Al8Te3Se3S2 (P3m1)

Al8Te3Se3S2 was built from In8Te3Se3S2 (P3m1; itself made from InSe by substitution) by replacing In by Al.

How was it computed?
GPAW relaxed the cell in PBE+D3(BJ), with GPAW's PBE PAW data sets, plane waves to 550 eV, Gaussian smearing of 0.02 eV, D3(BJ) dispersion. That geometry also served for the hybrid HSE06@PBE (GPAW) and r2SCAN+D4 (VASP).

Computing times, on virtual CPUs of a shared server
Method | k-points | One run
PBE+D3(BJ) (GPAW) | 8×8×1 | 2.8 min on 2 CPUs
r2SCAN+D4 (VASP) | 8×8×1 | not given
HSE06@PBE (GPAW) | 4×4×1 | 92 s on 4 CPUs
One run is the wall time to compute the 16-atom cell from scratch, at fixed geometry with those k-points, plus any analysis of its bands, orbitals and charges, which differs between methods.

Spin-orbit coupling is left out of the properties listed below, though the crystal holds Te. The formation energy's elemental references include the S8 molecule.

What does the calculation predict?
Property | Method and value
Band gap (eV) | PBE+D3(BJ) gives 0.69, HSE06@PBE gives 1.31, r2SCAN+D4 gives 1.01
Formation energy (eV/atom) | PBE+D3(BJ) gives −0.532
Volume per atom (Å³) | PBE+D3(BJ) gives 25.84
Harmonic-mean electron mass (m_e) | PBE+D3(BJ) gives 0.532, r2SCAN+D4 gives 0.543

In PBE+D3(BJ) the gap is indirect; the valence edge is mainly Te p.

Where are the atoms?
The crystal is trigonal (P3m1). Its primitive cell in extended XYZ format, in Å:
16
Lattice="1.907 0 3.3029 1.907 0 -3.3029 0 32.8253 0" pbc="T T T"
S 1.907 26.286 -1.101
S 1.907 18.492 1.101
Se 1.907 1.329 1.101
Se 1.907 23.125 1.101
Se 1.907 30.92 -1.101
Al 1.907 5.02 -1.101
Al 1.907 13.8 1.101
Al 1.907 11.252 1.101
Al 1.907 2.465 -1.101
Al 1.907 21.993 -1.101
Al 1.907 29.785 1.101
Al 1.907 27.223 1.101
Al 1.907 19.431 -1.101
Te 1.907 9.841 -1.101
Te 1.907 6.431 1.101
Te 1.907 15.208 -1.101